Ti2SSe2Te (P-3m1)

This crystal was modelled from Mo2SSe2Te (P-3m1; itself made from MoS2 by substitution) by replacing Mo by Ti.

Method
VASP relaxed the cell in PBE+D3(BJ), with PBE PAW potentials (S, Ti_sv, Se, Te), a 450 eV cutoff, Gaussian smearing of 0.1 eV.

Computing times, on virtual CPUs of a shared server
Method | k-points | One run
PBE+D3(BJ) (VASP) | 12×12×1 | 4.4 min on 2 CPUs
One run is the wall time to compute the 12-atom cell from scratch, at fixed geometry with those k-points, plus any analysis of its bands, orbitals and charges, which differs between methods.

The density of states is a broadened average over interpolated bands, and can be 20% or more from the value at the Fermi level itself. The formation energy's elemental references include the S8 molecule.

Structure
Trigonal, P-3m1 (No. 164), with a = 3.456 Å, c = 24.852 Å
S 2d (1/3, 2/3, 0.4444)
Se 2d (2/3, 1/3, 0.0592), 2d (1/3, 2/3, 0.3217)
Ti 2d (1/3, 2/3, 0.1207), 2d (2/3, 1/3, 0.3889)
Te 2d (2/3, 1/3, 0.1992)

Properties
Property | PBE+D3(BJ)
Formation energy (eV/atom) | −0.954
Volume per atom (Å³) | 21.43
Density of states within 0.4 eV of E_F (states/eV per atom) | 0.61

It has no band gap in PBE+D3(BJ), and the states at the Fermi level are mainly Ti d.